Crystal record: NaLiGe4O6 (P-3m1)

This crystal was derived from NaTi2O3 (P-3m1) by making a 1 + 1 superlattice of Na and Li (0001) planes (on the ordered crystal's own axes), then replacing Ti by Ni, then replacing Ni by Ge.

Method
VASP relaxed the cell in PBE, with PBE PAW potentials (Li_sv, O, Na_pv, Ge_d), a 520 eV cutoff, Gaussian smearing of 0.1 eV. A copy was also relaxed with the machine-learned potential SevenNet-0.

Computing times, on virtual CPUs of a shared server
Method | k-points | One run
PBE (VASP) | 12×12×2 | 2.5 min on 2 CPUs
r2SCAN (VASP) | 12×12×2 | 32 min on 6 CPUs
SevenNet-0 | n/a | under 1 s on 1 CPU
One run is the wall time to compute the 12-atom cell from scratch, at fixed geometry with those k-points, plus any analysis of its bands, orbitals and charges, which differs between methods.

An atom moved by 1.5 Å as the cell relaxed, so its bonds may not be those that it was built with. The cell's proportions changed by 32% as it relaxed. A machine-learned potential finds that this structure, once disturbed, distorts and gains at least 148 meV per atom. The density of states is a broadened average over interpolated bands, and can be 20% or more from the value at the Fermi level itself. The orbitals' densities at the program's own Fermi level add up to more than the PBE density of states. Two such values in three are over 10% too low, and some by half.

Structure
The crystal is trigonal (P-3m1). Its primitive cell in extended XYZ format, in Å:
12
Lattice="3.0331 0 0 -1.5165 2.6267 0 0 0 20.1556" pbc="T T T"
O 0 1.751 6.341
O 0 1.751 16.774
O 0 0 18.836
O 0 0 11.398
O 1.517 0.876 3.737
O 1.517 0.876 13.46
Li 0 0 5.039
Na 0 0 15.117
Ge 0 1.751 2.468
Ge 0 1.751 12.293
Ge 1.517 0.876 7.61
Ge 1.517 0.876 17.94

Properties
Method | Formation energy (eV/atom) | Volume per atom (Å³) | Density of states within 0.4 eV of E_F (states/eV per atom)
PBE | −1.204 | 13.38 | 0.33
SevenNet-0 | n/a | 12.96 | n/a

It has no band gap in PBE, and the states at the Fermi level are mainly O p and Ge s.

Stability
At 0 K, SevenNet-0 finds it unstable, with imaginary vibration at the zone centre (down to 273i cm⁻¹).